AlBNSb (Cm)

This crystal was derived from AlBNP (Cm; itself made from BN by substitution) by replacing P by Sb.

We optimised the atoms and lattice with plane-wave r2SCAN+rVV10 in VASP, keeping the symmetry. For comparison we relaxed it with rev-vdW-DF2 (VASP).

Computing times, on virtual CPUs of a shared Intel Xeon server
Method | k-points | One run
r2SCAN+rVV10 (VASP) | 13×10×13 | 4.2 min on 16 CPUs
rev-vdW-DF2 (VASP) | 13×10×13 | 3.8 min on 6 CPUs
r2SCAN (VASP) | 13×10×13 | 7.4 min on 8 CPUs
One run is the wall time to compute the 8-atom cell from scratch, at fixed geometry with those k-points, plus any analysis of its bands, orbitals and charges, which differs between methods.

The density of states is a broadened average over interpolated bands, and can be 20% or more from the value at the Fermi level itself.

data_AlBNSb
_symmetry_space_group_name_H-M 'Cm'
_symmetry_Int_Tables_number 8
_cell_length_a 16.68
_cell_length_b 3.117
_cell_length_c 4.837
_cell_angle_alpha 90
_cell_angle_beta 94.9
_cell_angle_gamma 90
loop_
_atom_site_label
_atom_site_fract_x
_atom_site_fract_y
_atom_site_fract_z
B1 0.0305 0 0.1553
B2 0.2268 0 0.5909
N1 0.2434 0 0.8751
N2 0.7128 0 0.4239
Al1 0.7627 0 0.0765
Al2 0.5971 0 0.3687
Sb1 0.5138 0 0.8255
Sb2 0.9129 0 0.3507

Property | Method and value
Formation energy (eV/atom) | r2SCAN+rVV10 gives −0.207, rev-vdW-DF2 gives −0.180
Volume per atom (Å³) | r2SCAN+rVV10 gives 15.66, rev-vdW-DF2 gives 15.76
Density of states at E_F (states/eV per atom) | r2SCAN+rVV10 gives 0.22, rev-vdW-DF2 gives 0.31

It has no band gap in r2SCAN+rVV10.